Hexagonal YCuSi from first principles

YCuSi was built from YAgSi (P-62m) by replacing Ag by Cu.

PBEsol: plane-wave DFT, gave the structure
HSE06: hybrid DFT, relaxed for itself
PET-OMat-S: machine-learned potential, relaxed for itself
r2SCAN: meta-GGA DFT, relaxed for itself

Computing times, on virtual CPUs of a shared AMD EPYC server
Method | k-points | One run
PBEsol | 5×5×8 | 32 s on 1 CPU
r2SCAN | 5×5×8 | 45 s on 1 CPU
HSE06 | 5×5×8 | 77 s on 4 CPUs
PET-OMat-S | n/a | under 1 s on 1 CPU
One run is the wall time to compute the 9-atom cell from scratch, at fixed geometry with those k-points, plus any analysis of its bands, orbitals and charges, which differs between methods.

HSE06 tends to make a metal's bands too wide and its moments too large, so a GGA is often nearer to measurement. The density of states is a broadened average over interpolated bands, and can be 20% or more from the value at the Fermi level itself.

{"space_group": "P-62m (No. 189)", "abc_angstrom": [6.662, 6.662, 4.076], "angles": [90, 90, 120], "sites": [["Si", "1a", 0, 0, 0], ["Si", "2d", 0.3333, 0.6667, 0.5], ["Y", "3f", 0, 0.5751, 0], ["Cu", "3g", 0, 0.2384, 0.5]]}

At 0 K, PBEsol finds no imaginary vibration in a supercell of 108 atoms.

Property | PBEsol | HSE06 | PET-OMat-S | r2SCAN
Formation energy (eV/atom) | −0.659 | −0.688 | −0.612 | −0.648
Volume per atom (Å³) | 17.41 | 18.18 | 18.06 | 17.97
Bulk modulus (GPa) | 105 | n/a | 94 | n/a
Density of states at E_F (states/eV per atom) | 0.16 | 0.10 | n/a | 0.14
Shear modulus (GPa) | 63 | n/a | 53 | n/a
Debye temperature from elasticity (K) | 423 | n/a | 390 | n/a
Highest phonon at Γ (cm⁻¹) | 352 | n/a | 330 | n/a

It has no band gap in PBEsol. It has none in HSE06 either.